YLuInO2 (I4mm)

YLuInO2 was built from Y2AuO2 (I4/mmm) by replacing Au by Ag, then replacing 50% of the Y by Lu in an ordered pattern, then replacing Ag by In.

How was it computed?
The DFT code relaxed the cell in r2SCAN, with the DFT code's soft PAW datasets, plane waves to 500 eV, Gaussian smearing of 0.1 eV. A copy was also relaxed with the hybrid HSE06 and PBEsol.

Computing times, on virtual CPUs of a shared AMD EPYC server
Method | k-points | One run
r2SCAN | 11×11×11 | 2.2 min on 1 CPU
PBEsol | 11×11×11 | 85 s on 1 CPU
r2SCAN (second run) | 11×11×11 | 54 s on 1 CPU
HSE06 | 9×9×9 | 45 s on 8 CPUs
One run is the wall time to compute the 5-atom cell from scratch, at fixed geometry with those k-points, plus any analysis of its bands, orbitals and charges, which differs between methods.

HSE06 tends to make a metal's bands too wide and its moments too large, so a GGA is often nearer to measurement. The density of states is a broadened average over interpolated bands, and can be 20% or more from the value at the Fermi level itself.

Where are the atoms?
The crystal is tetragonal (I4mm). Its primitive cell in JSON:
{"lattice_angstrom": [[-3.7654, 0.0, 0.0], [0.0, 3.7654, 0.0], [1.8827, -1.8827, -7.1015]], "species": ["O", "O", "Lu", "Y", "In"], "fractional": [[0.7482, 0.2482, 0.4964], [0.2482, 0.7482, 0.4964], [0.6729, 0.6729, 0.3457], [0.3293, 0.3293, 0.6587], [0.0014, 0.0014, 0.0029]]}

What does the calculation predict?
Formation energy (eV/atom): r2SCAN gives −2.668, HSE06 gives −2.563, PBEsol gives −2.482
Volume per atom (Å³): r2SCAN gives 20.14, HSE06 gives 20.42, PBEsol gives 19.47
Bulk modulus (GPa): PBEsol gives 60
Density of states at E_F (states/eV per atom): r2SCAN gives 0.39, HSE06 gives 0.26, PBEsol gives 0.51
Shear modulus (GPa): PBEsol gives 33
Debye temperature from elasticity (K): PBEsol gives 268

It has no band gap in r2SCAN. It has none in HSE06 either.

What is known of its stability?
At 0 K, r2SCAN finds no imaginary vibration at the zone centre, though the machine-learned potential MACE-MPA-0 finds a vibration that is very soft or unstable.